Relaxed structures: CdZnO2

In CdZnO2, one Zn atom in 8 was replaced by Al, Cu or Ga. All runs used one cell of 32 atoms, in which the atoms and the lattice relaxed.

CdZnO2 (I-42d), relaxed in vdW-DF3-opt2 (Quantum ESPRESSO):
{"group": "I-42d", "cell": {"a": 4.897, "c": 9.354}, "sites": [["Cd", "4a", 0, 0, 0], ["O", "8d", 0.2102, 0.75, 0.625], ["Zn", "4b", 0, 0, 0.5]]}

CdZnO2 (I-42d), relaxed in r2SCAN+D4 (our DFT code):
{"group": "I-42d", "cell": {"a": 4.864, "c": 9.266}, "sites": [["Cd", "4a", 0, 0, 0], ["O", "8d", 0.2102, 0.75, 0.625], ["Zn", "4b", 0, 0, 0.5]]}

Al substituting for Zn in CdZnO2 (I-42d), 1 in 8, relaxed in r2SCAN (our DFT code):
{"group": "I-4", "cell": {"a": 6.912, "c": 18.378}, "sites": [["Al", "2d", 0, 0.5, 0.75], ["Cd", "4e", 0, 0, 0.2518], ["Cd", "4f", 0, 0.5, 0.0042], ["Cd", "8g", 0.2487, 0.7505, 0.8749], ["O", "8g", 0.0187, 0.2337, 0.9384], ["O", "8g", 0.0197, 0.7092, 0.6935], ["O", "8g", 0.0206, 0.7331, 0.1887], ["O", "8g", 0.0221, 0.2246, 0.434], ["Zn", "2a", 0, 0, 0], ["Zn", "2b", 0, 0, 0.5], ["Zn", "2c", 0, 0.5, 0.25], ["Zn", "8g", 0.2444, 0.2501, 0.874]]}

Al substituting for Zn in CdZnO2 (I-42d), 1 in 8, relaxed in PBEsol (our DFT code):
{"group": "I-4", "cell": {"a": 6.88, "c": 18.433}, "sites": [["Al", "2d", 0, 0.5, 0.75], ["Cd", "4e", 0, 0, 0.2513], ["Cd", "4f", 0, 0.5, 0.0039], ["Cd", "8g", 0.2489, 0.7505, 0.8749], ["O", "8g", 0.0182, 0.234, 0.9383], ["O", "8g", 0.0194, 0.7108, 0.6932], ["O", "8g", 0.0202, 0.733, 0.1886], ["O", "8g", 0.0216, 0.2253, 0.4342], ["Zn", "2a", 0, 0, 0], ["Zn", "2b", 0, 0, 0.5], ["Zn", "2c", 0, 0.5, 0.25], ["Zn", "8g", 0.2446, 0.25, 0.8742]]}

Al substituting for Zn in CdZnO2 (I-42d), 1 in 8, relaxed in r2SCAN+D4 (our DFT code):
{"group": "I-4", "cell": {"a": 6.902, "c": 18.263}, "sites": [["Al", "2d", 0, 0.5, 0.75], ["Cd", "4e", 0, 0, 0.2522], ["Cd", "4f", 0, 0.5, 0.0044], ["Cd", "8g", 0.2485, 0.7506, 0.8749], ["O", "8g", 0.0188, 0.2339, 0.9385], ["O", "8g", 0.0197, 0.7092, 0.6934], ["O", "8g", 0.0206, 0.7333, 0.1888], ["O", "8g", 0.0221, 0.2244, 0.4339], ["Zn", "2a", 0, 0, 0], ["Zn", "2b", 0, 0, 0.5], ["Zn", "2c", 0, 0.5, 0.25], ["Zn", "8g", 0.2442, 0.2501, 0.874]]}

Cu substituting for Zn in CdZnO2 (I-42d), 1 in 8, spin-polarized, relaxed in r2SCAN (our DFT code):
{"group": "I-4", "cell": {"a": 6.837, "c": 18.907}, "sites": [["Cd", "4e", 0, 0, 0.2517], ["Cd", "4f", 0, 0.5, 0.5001], ["Cd", "8g", 0.2477, 0.2491, 0.1249], ["Cu", "2d", 0, 0.5, 0.75], ["O", "8g", 0.0192, 0.7264, 0.6866], ["O", "8g", 0.0199, 0.23, 0.4373], ["O", "8g", 0.0202, 0.2297, 0.9377], ["O", "8g", 0.0211, 0.7316, 0.1882], ["Zn", "2a", 0, 0, 0], ["Zn", "2b", 0, 0, 0.5], ["Zn", "2c", 0, 0.5, 0.25], ["Zn", "8g", 0.2493, 0.2497, 0.8752]]}

Cu substituting for Zn in CdZnO2 (I-42d), 1 in 8, spin-polarized, relaxed in PBEsol (our DFT code):
{"group": "I-4", "cell": {"a": 6.858, "c": 18.655}, "sites": [["Cd", "4e", 0, 0, 0.2503], ["Cd", "4f", 0, 0.5, 0.0004], ["Cd", "8g", 0.2492, 0.2506, 0.6253], ["Cu", "2d", 0, 0.5, 0.75], ["O", "8g", 0.0192, 0.731, 0.1876], ["O", "8g", 0.0195, 0.2301, 0.4371], ["O", "8g", 0.0195, 0.2307, 0.9375], ["O", "8g", 0.0205, 0.7292, 0.6881], ["Zn", "2a", 0, 0, 0], ["Zn", "2b", 0, 0, 0.5], ["Zn", "2c", 0, 0.5, 0.25], ["Zn", "8g", 0.2496, 0.7504, 0.1251]]}

Cu substituting for Zn in CdZnO2 (I-42d), 1 in 8, spin-polarized, relaxed in r2SCAN+D4 (our DFT code):
{"group": "I-4", "cell": {"a": 6.821, "c": 18.841}, "sites": [["Cd", "4e", 0, 0, 0.252], ["Cd", "4f", 0, 0.5, 0.5002], ["Cd", "8g", 0.2473, 0.2492, 0.1249], ["Cu", "2d", 0, 0.5, 0.75], ["O", "8g", 0.019, 0.7263, 0.6864], ["O", "8g", 0.02, 0.23, 0.4373], ["O", "8g", 0.0202, 0.2296, 0.9377], ["O", "8g", 0.0214, 0.7317, 0.1883], ["Zn", "2a", 0, 0, 0], ["Zn", "2b", 0, 0, 0.5], ["Zn", "2c", 0, 0.5, 0.25], ["Zn", "8g", 0.2493, 0.2498, 0.8752]]}

Ga substituting for Zn in CdZnO2 (I-42d), 1 in 8, relaxed in r2SCAN (our DFT code):
{"group": "I-4", "cell": {"a": 6.924, "c": 18.484}, "sites": [["Cd", "4e", 0, 0, 0.2502], ["Cd", "4f", 0, 0.5, 0.0019], ["Cd", "8g", 0.2471, 0.2511, 0.1242], ["Ga", "2d", 0, 0.5, 0.75], ["O", "8g", 0.0183, 0.232, 0.9379], ["O", "8g", 0.019, 0.7177, 0.6907], ["O", "8g", 0.021, 0.7317, 0.1884], ["O", "8g", 0.0224, 0.2268, 0.4357], ["Zn", "2a", 0, 0, 0], ["Zn", "2b", 0, 0, 0.5], ["Zn", "2c", 0, 0.5, 0.25], ["Zn", "8g", 0.2463, 0.2483, 0.8751]]}

Ga substituting for Zn in CdZnO2 (I-42d), 1 in 8, relaxed in PBEsol (our DFT code):
{"group": "I-4", "cell": {"a": 6.89, "c": 18.544}, "sites": [["Cd", "4e", 0, 0, 0.2498], ["Cd", "4f", 0, 0.5, 0.0018], ["Cd", "8g", 0.247, 0.2512, 0.1242], ["Ga", "2d", 0, 0.5, 0.75], ["O", "8g", 0.0179, 0.2323, 0.9379], ["O", "8g", 0.0185, 0.7191, 0.6905], ["O", "8g", 0.0208, 0.7317, 0.1882], ["O", "8g", 0.0219, 0.2274, 0.4358], ["Zn", "2a", 0, 0, 0], ["Zn", "2b", 0, 0, 0.5], ["Zn", "2c", 0, 0.5, 0.25], ["Zn", "8g", 0.2464, 0.2483, 0.8752]]}

Ga substituting for Zn in CdZnO2 (I-42d), 1 in 8, relaxed in vdW-DF3-opt2 (Quantum ESPRESSO):
{"group": "I-4", "cell": {"a": 6.958, "c": 18.564}, "sites": [["Cd", "4e", 0, 0, 0.2502], ["Cd", "4f", 0, 0.5, 0.002], ["Cd", "8g", 0.2472, 0.2511, 0.1242], ["Ga", "2d", 0, 0.5, 0.75], ["O", "8g", 0.0182, 0.2321, 0.9379], ["O", "8g", 0.019, 0.7186, 0.6904], ["O", "8g", 0.0209, 0.7317, 0.1884], ["O", "8g", 0.0222, 0.2269, 0.4357], ["Zn", "2a", 0, 0, 0], ["Zn", "2b", 0, 0, 0.5], ["Zn", "2c", 0, 0.5, 0.25], ["Zn", "8g", 0.2462, 0.248, 0.8752]]}

Ga substituting for Zn in CdZnO2 (I-42d), 1 in 8, relaxed in r2SCAN+D4 (our DFT code):
{"group": "I-4", "cell": {"a": 6.913, "c": 18.369}, "sites": [["Cd", "4e", 0, 0, 0.2504], ["Cd", "4f", 0, 0.5, 0.002], ["Cd", "8g", 0.247, 0.2511, 0.1242], ["Ga", "2d", 0, 0.5, 0.75], ["O", "8g", 0.0183, 0.232, 0.9379], ["O", "8g", 0.019, 0.7177, 0.6906], ["O", "8g", 0.0211, 0.7318, 0.1884], ["O", "8g", 0.0224, 0.2268, 0.4356], ["Zn", "2a", 0, 0, 0], ["Zn", "2b", 0, 0, 0.5], ["Zn", "2c", 0, 0.5, 0.25], ["Zn", "8g", 0.2462, 0.2483, 0.8751]]}
